Crystal record: TiW5PtAl (Pmm2)

TiW5PtAl was built from TiMo5PtAl (Pmm2; itself made from Mo3Pt by substitution) by replacing Mo by W.

Method
r2SCAN: meta-GGA DFT (our DFT code), gave the structure
MACE-MPA-0: machine-learned potential, relaxed for itself

Computing times, on virtual CPUs of a shared AMD EPYC server
Method | k-points | One run
r2SCAN (our DFT code) | 7×7×7 | 92 s on 1 CPU
r2SCAN-L (VASP) | 7×7×7 | not given
r2SCAN+SOC (our DFT code) | 7×7×7 | 99 s on 2 CPUs
MACE-MPA-0 | n/a | under 1 s on 1 CPU
One run is the wall time to compute the 8-atom cell from scratch, at fixed geometry with those k-points, plus any analysis of its bands, orbitals and charges, which differs between methods.

The density of states is a broadened average over interpolated bands, and can be 20% or more from the value at the Fermi level itself.

Properties
Property | r2SCAN | MACE-MPA-0
Formation energy (eV/atom) | −0.126 | −0.164
Volume per atom (Å³) | 15.56 | 15.71
Bulk modulus (GPa) | 264 | 294
Density of states within 0.4 eV of E_F (states/eV per atom) | 0.83 | n/a
Shear modulus (GPa) | 111 | 119
Debye temperature from elasticity (K) | 353 | 367

It has no band gap in r2SCAN, and the states at the Fermi level are mainly W d. The force field EAM disagrees on the volume per atom, giving 16.86 Å³.

Stability
At 0 K, PBEsol in our DFT code finds no imaginary vibration at the zone centre.

Structure
The crystal is orthorhombic (Pmm2). Its primitive cell in fractional coordinates:
a, b, c = 5.018, 5.001, 4.959 Å; α, β, γ = 90°, 90°, 90°
Al 0.5 0.5 0.5045
Ti 0 0.5 0.7515
W 0 0.5 0.2541
W 0.5 0.2533 0.0063
W 0.5 0.7467 0.0063
W 0.7481 0 0.4937
W 0.2519 0 0.4937
Pt 0 0 0.9899